Trigonal RuPtAl4 from first principles

The starting structure is that of PtAl2 (Fm-3m), with half of the Pt replaced by Ru in one ordered arrangement.

Structure relaxed by r2SCAN in the program VASP. Relaxed separately: PBEsol (GPAW) and the machine-learned potential PET-OMAD-S.

Computing times, on virtual CPUs of a shared AMD EPYC server
Method | k-points | One run
r2SCAN (VASP) | 12×12×12 | not given
r2SCAN (GPAW) | 12×12×12 | 11 min on 8 CPUs
PBEsol (GPAW) | 12×12×12 | 4.4 min on 6 CPUs
r2SCAN-L (VASP) | 12×12×12 | not given
PET-OMAD-S | n/a | under 1 s on 1 CPU
One run is the wall time to compute the 6-atom cell from scratch, at fixed geometry with those k-points, plus any analysis of its bands, orbitals and charges, which differs between methods.

The density of states is a broadened average over interpolated bands, and can be 20% or more from the value at the Fermi level itself.

Property | Method and value
Formation energy (eV/atom) | r2SCAN gives −0.665, PBEsol gives −0.557, PET-OMAD-S gives −0.543
Volume per atom (Å³) | r2SCAN gives 16.86, PBEsol gives 16.87, PET-OMAD-S gives 16.79
Bulk modulus (GPa) | PET-OMAD-S gives 123
Density of states at E_F (states/eV per atom) | r2SCAN gives 0.45, PBEsol gives 0.48

It has no band gap in r2SCAN.

At 0 K, PET-OMAD-S finds no imaginary vibration in a supercell of 24 atoms.

The crystal is trigonal (R-3m). Its primitive cell in extended XYZ format, in Å:
6
Lattice="4.1375 0 0 -2.0688 -3.5832 0 0 2.3888 -6.8215" pbc="T T T"
Al 2.069 1.194 -6.013
Al 2.069 -1.194 -4.32
Al 0 0 -2.502
Al 0 -2.389 -0.808
Ru 0 0 0
Pt 2.069 1.194 -3.411